Relaxed structures: BaGe2

Films of BaGe2 with (110) faces were cut to different thicknesses. Each has the bulk's composition, and bare surfaces. The in-plane lattice was held at the bulk's, and all atoms relaxed.

The (110) surface of BaGe2 (I41/amd), 5.0 Å film, relaxed in PBEsol (GPAW):
9
Lattice="6.6927 0 0 -3.3464 7.3206 0 0 0 16.3463" pbc="T T F"
Ba 1.673 3.66 6.359
Ge 4.886 2.461 6.805
Ge -1.539 4.859 6.805
Ba 3.346 0 8.173
Ge 0 1.28 8.173
Ge 3.346 6.04 8.173
Ge 1.807 2.461 9.541
Ge 1.539 4.859 9.541
Ba -1.673 3.66 9.988

The (110) surface of BaGe2 (I41/amd), 6.7 Å film, relaxed in PBEsol (GPAW):
12
Lattice="6.6927 0 0 -3.3464 7.3206 0 0 0 18.0195" pbc="T T F"
Ba 1.673 3.66 6.524
Ge 4.939 2.469 6.701
Ge -1.593 4.852 6.701
Ba 3.346 0 8.059
Ge -0.075 1.257 8.251
Ge 3.421 6.064 8.251
Ge 1.748 2.403 9.768
Ge 1.598 4.917 9.768
Ba -1.673 3.66 9.961
Ge 3.427 1.192 11.318
Ge -0.08 6.129 11.318
Ba 0 0 11.495

The (110) surface of BaGe2 (I41/amd), 8.4 Å film, relaxed in PBEsol (GPAW):
15
Lattice="6.6927 0 0 -3.3464 7.3206 0 0 0 19.6926" pbc="T T F"
Ba 1.673 3.66 6.502
Ge 4.904 2.46 6.68
Ge -1.558 4.861 6.68
Ge -0.017 1.241 8.084
Ge 3.364 6.08 8.084
Ba 3.346 0 8.223
Ge 1.673 2.43 9.846
Ba -1.673 3.66 9.846
Ge 1.673 4.891 9.846
Ba 0 0 11.469
Ge 3.364 1.241 11.609
Ge -0.017 6.08 11.609
Ge 5.135 2.46 13.012
Ge -1.789 4.861 13.012
Ba 1.673 3.66 13.19
